Relaxed structures: HfTi3O8

Biaxial strain was applied to HfTi3O8 in the (001) plane. Positive strain is tensile. Indices refer to the conventional cell of the ordered crystal (Pm). The atoms and the rest of the lattice relaxed, so that the only stress is the imposed one.

HfTi3O8 (Pm), -2% biaxial strain in the (001) plane, relaxed in PBEsol (VASP):
{"group": "Pm", "cell": {"a": 5.913, "b": 3.714, "c": 9.367, "beta": 90.86}, "sites": [["Hf", "1b", 0.0112, 0.5, 0.3649], ["O", "1a", 0.0768, 0, 0.4341], ["O", "1a", 0.2441, 0, 0.7447], ["O", "1a", 0.5462, 0, 0.0736], ["O", "1a", 0.75, 0, 0.7658], ["O", "1b", 0.2436, 0.5, 0.2164], ["O", "1b", 0.4623, 0.5, 0.9145], ["O", "1b", 0.7286, 0.5, 0.2631], ["O", "1b", 0.9451, 0.5, 0.5869], ["Ti", "1a", 0.4968, 0, 0.8652], ["Ti", "1a", 0.991, 0, 0.6437], ["Ti", "1b", 0.5044, 0.5, 0.1271]]}

HfTi3O8 (Pm), -1% biaxial strain in the (001) plane, relaxed in PBEsol (VASP):
{"group": "Pm", "cell": {"a": 5.973, "b": 3.752, "c": 9.257, "beta": 90.86}, "sites": [["Hf", "1b", 0.0082, 0.5, 0.3643], ["O", "1a", 0.0657, 0, 0.4321], ["O", "1a", 0.2445, 0, 0.7479], ["O", "1a", 0.5351, 0, 0.0751], ["O", "1a", 0.7501, 0, 0.7631], ["O", "1b", 0.2439, 0.5, 0.2184], ["O", "1b", 0.474, 0.5, 0.9124], ["O", "1b", 0.7285, 0.5, 0.2607], ["O", "1b", 0.9556, 0.5, 0.5896], ["Ti", "1a", 0.4989, 0, 0.8646], ["Ti", "1a", 0.9937, 0, 0.6448], ["Ti", "1b", 0.5019, 0.5, 0.1269]]}

HfTi3O8 (Pm), +1% biaxial strain in the (001) plane, relaxed in PBEsol (VASP):
{"group": "Pm", "cell": {"a": 6.094, "b": 3.827, "c": 9.025, "beta": 90.59}, "sites": [["Hf", "1b", 0.0039, 0.5, 0.3634], ["O", "1a", 0.0372, 0, 0.4285], ["O", "1a", 0.2442, 0, 0.7547], ["O", "1a", 0.5149, 0, 0.0773], ["O", "1a", 0.7483, 0, 0.7568], ["O", "1b", 0.2503, 0.5, 0.2267], ["O", "1b", 0.4923, 0.5, 0.9084], ["O", "1b", 0.7332, 0.5, 0.2519], ["O", "1b", 0.9785, 0.5, 0.5954], ["Ti", "1a", 0.5001, 0, 0.8633], ["Ti", "1a", 0.9971, 0, 0.6472], ["Ti", "1b", 0.5, 0.5, 0.1263]]}

HfTi3O8 (Pm), +2% biaxial strain in the (001) plane, relaxed in PBEsol (VASP):
{"group": "Pm", "cell": {"a": 6.155, "b": 3.865, "c": 8.901, "beta": 90.14}, "sites": [["Hf", "1b", 0.0001, 0.5, 0.363], ["O", "1a", 0.0084, 0, 0.4266], ["O", "1a", 0.2482, 0, 0.7555], ["O", "1a", 0.5026, 0, 0.0782], ["O", "1a", 0.7517, 0, 0.756], ["O", "1b", 0.2558, 0.5, 0.2356], ["O", "1b", 0.4995, 0.5, 0.9065], ["O", "1b", 0.7375, 0.5, 0.2431], ["O", "1b", 0.9961, 0.5, 0.5984], ["Ti", "1a", 0.0001, 0, 0.6484], ["Ti", "1a", 0.5008, 0, 0.8628], ["Ti", "1b", 0.4992, 0.5, 0.126]]}

HfTi3O8 (Pm), +2% biaxial strain in the (001) plane, other dimensions held, relaxed in PBEsol (VASP):
{"group": "Pm", "cell": {"a": 6.154, "b": 3.865, "c": 9.143, "beta": 90.8}, "sites": [["Hf", "1b", 0.0035, 0.5, 0.3631], ["O", "1a", 0.0102, 0, 0.4286], ["O", "1a", 0.2462, 0, 0.7551], ["O", "1a", 0.5004, 0, 0.0753], ["O", "1a", 0.7498, 0, 0.7557], ["O", "1b", 0.2602, 0.5, 0.2388], ["O", "1b", 0.4998, 0.5, 0.9101], ["O", "1b", 0.7416, 0.5, 0.2409], ["O", "1b", 0.9918, 0.5, 0.5947], ["Ti", "1a", 0.5004, 0, 0.8629], ["Ti", "1a", 0.9967, 0, 0.6479], ["Ti", "1b", 0.4994, 0.5, 0.1268]]}
